Computed properties of MgHg3O4 (I4/mmm)

This crystal was modelled from MgZn3O4 (I4/mmm; itself made from ZnO by substitution) by replacing Zn by Hg.

Method
VASP relaxed the cell in r2SCAN, with PBE PAW potentials (O, Mg, Hg), a 520 eV cutoff, Gaussian smearing of 0.1 eV. A copy was also relaxed with PBEsol (Quantum ESPRESSO) and the machine-learned potential MACE-MPA-0.

Computing times, on virtual CPUs of a shared Intel Xeon server
Method | k-points | One run
r2SCAN (VASP) | 11×11×11 | not given
r2SCAN (GPAW) | 11×11×11 | 8.7 min on 8 CPUs
PBEsol (Quantum ESPRESSO) | 11×11×11 | not given
LAK (VASP) | 11×11×11 | not given
TASK (VASP) | 11×11×11 | not given
HSE12 (VASP) | 6×6×6 | not given
HSE06 (VASP) | 10×10×10 | not given
MACE-MPA-0 | n/a | under 1 s on 1 CPU
One run is the wall time to compute the 8-atom cell from scratch, at fixed geometry with those k-points, plus any analysis of its bands, orbitals and charges, which differs between methods. HSE06 (VASP) takes its exact exchange from every second k-point along each axis.

A machine-learned potential finds that this structure, once disturbed, distorts and gains at least 70 meV per atom. The density of states is a broadened average over interpolated bands, and can be 20% or more from the value at the Fermi level itself.

Structure
data_MgHg3O4
_symmetry_space_group_name_H-M 'I4/mmm'
_symmetry_Int_Tables_number 139
_cell_length_a 4.561
_cell_length_b 4.561
_cell_length_c 10.45
_cell_angle_alpha 90
_cell_angle_beta 90
_cell_angle_gamma 90
loop_
_atom_site_label
_atom_site_fract_x
_atom_site_fract_y
_atom_site_fract_z
O1 0 0.5 0
O2 0 0 0.3032
Mg1 0 0 0.5
Hg1 0 0.5 0.25
Hg2 0 0 0

Properties
Property | r2SCAN | PBEsol | MACE-MPA-0
Formation energy (eV/atom) | −0.873 | −0.803 | −0.861
Volume per atom (Å³) | 13.59 | 13.41 | 14.25
Bulk modulus (GPa) | n/a | n/a | 103
Density of states at E_F (states/eV per atom) | 0.08 | 0.09 | n/a

It has no band gap in r2SCAN, and the states at the Fermi level are mainly O p and Hg d. It has none in HSE06 either. Local-orbital LDA in the program SIESTA disagrees on the formation energy, giving −1.214 eV/atom.

Stability
At 0 K, MACE-MPA-0 finds it unstable, with imaginary vibration in a supercell of 64 atoms (down to 284i cm⁻¹).